Relaxed structures: NiSi

Films of NiSi with (010) faces were cut to different thicknesses. Each has the bulk's composition, and bare surfaces. The in-plane lattice was held at the bulk's, and all atoms relaxed.

The (010) surface of NiSi (Pmmn), 8.1 Å film, relaxed in PBEsol (VASP):
10
Lattice="4.6864 0 0 0 2.966 0 0 0 19.5058" pbc="T T F"
Si 0.723 1.483 6.516
Ni 3.062 1.483 6.649
Si 3.959 0 8.096
Ni 1.602 0 8.155
Si 0.754 1.483 9.753
Ni 3.115 1.483 9.753
Ni 1.602 0 11.351
Si 3.959 0 11.41
Ni 3.062 1.483 12.857
Si 0.723 1.483 12.99
